Relaxed structures: Ge2HfTiO6

In Ge2HfTiO6 at 6 GPa, every Ti atom was replaced by Si, Zr or Nb. Each began in the structure of Ge2HfTiO6, and the atoms and the lattice relaxed at 6 GPa within its symmetry.

Ge2HfTiO6 (I4mm), at 6 GPa, relaxed in PBEsol (VASP):
{"group": "I4mm", "cell": {"a": 5.425, "c": 8.228}, "sites": [["Ge", "4b", 0, 0.5, 0.465], ["Hf", "2a", 0, 0, 0.2618], ["O", "2a", 0, 0, 0.0342], ["O", "2a", 0, 0, 0.5539], ["O", "8c", 0.2449, 0.2449, 0.8241], ["Ti", "2a", 0, 0, 0.7677]]}

Ge2HfSiO6 (I4mm), at 6 GPa, relaxed in PBEsol (VASP):
{"group": "I4mm", "cell": {"a": 5.354, "c": 7.582}, "sites": [["Ge", "4b", 0, 0.5, 0.4783], ["Hf", "2a", 0, 0, 0.279], ["O", "2a", 0, 0, 0.0252], ["O", "2a", 0, 0, 0.5605], ["O", "8c", 0.2337, 0.2337, 0.809], ["Si", "2a", 0, 0, 0.7866]]}

Ge2HfZrO6 (I4mm), at 6 GPa, relaxed in PBEsol (VASP):
{"group": "I4mm", "cell": {"a": 5.559, "c": 8.427}, "sites": [["Ge", "4b", 0, 0.5, 0.4628], ["Hf", "2a", 0, 0, 0.2659], ["O", "2a", 0, 0, 0.0397], ["O", "2a", 0, 0, 0.5373], ["O", "8c", 0.2489, 0.2489, 0.3279], ["Zr", "2a", 0, 0, 0.7638]]}

Ge2HfNbO6 (I4mm), at 6 GPa, relaxed in PBEsol (VASP):
{"group": "I4mm", "cell": {"a": 5.58, "c": 8.129}, "sites": [["Ge", "4b", 0, 0.5, 0.4631], ["Hf", "2a", 0, 0, 0.2685], ["Nb", "2a", 0, 0, 0.7714], ["O", "2a", 0, 0, 0.0354], ["O", "2a", 0, 0, 0.5465], ["O", "8c", 0.2473, 0.2473, 0.824]]}
